Crystal record: ZnHg7SSe7 (P3m1)

This crystal was built from MgCd7SSe7 (P3m1; itself made from CdSe by substitution) by replacing Cd by Hg, then replacing Mg by Zn.

We optimised the atoms and lattice with plane-wave r2SCAN in our DFT code, keeping the symmetry. We then ran the hybrid B3PW91 (VASP) on the result. For comparison we relaxed it with PBEsol (our DFT code).

Computing times, on virtual CPUs of a shared Intel Xeon server
Method | k-points | One run
r2SCAN (our DFT code) | 7×7×1 | 1.7 min on 2 CPUs
PBEsol (our DFT code) | 7×7×1 | 1.7 min on 1 CPU
r2SCAN+SOC (our DFT code) | 7×7×1 | 1.9 min on 4 CPUs
B3PW91 (VASP) | 4×4×1 | not given
One run is the wall time to compute the 16-atom cell from scratch, at fixed geometry with those k-points, plus any analysis of its bands, orbitals and charges, which differs between methods.

Spin-orbit coupling is left out of the properties listed below, though the crystal holds Hg. The formation energy's elemental references include the S8 molecule. B3PW91 is Becke's global hybrid of three parameters, with PW91 correlation.

The crystal is trigonal (P3m1). Its primitive cell in POSCAR format:
ZnHg7SSe7
1.0
2.1469 -3.7185 0
2.1469 3.7185 0
0 0 28.3066
Zn S Se Hg
1 1 7 7
Direct
0 0 0.1275
0.6667 0.3333 0.339
0 0 0.2144
0.6667 0.3333 0.1039
0 0 0.4613
0 0 0.718
0.6667 0.3333 0.5896
0 0 0.9747
0.6667 0.3333 0.8464
0.6667 0.3333 0.2486
0 0 0.3666
0.6667 0.3333 0.4953
0 0 0.6238
0.6667 0.3333 0.7523
0 0 0.8807
0.6667 0.3333 0.0095

Zn has 4 Se at 2.46 to 2.57 Å.

Property | Method and value
Band gap (eV) | r2SCAN gives 0.00, B3PW91 gives 0.38, PBEsol gives 0.00
Formation energy (eV/atom) | r2SCAN gives −0.305, PBEsol gives −0.245
Volume per atom (Å³) | r2SCAN gives 28.25, PBEsol gives 27.58
Highest TO phonon at Γ (cm⁻¹) | r2SCAN gives 256, PBEsol gives 255

It has no band gap in r2SCAN.

At 0 K, r2SCAN finds no imaginary vibration at the zone centre.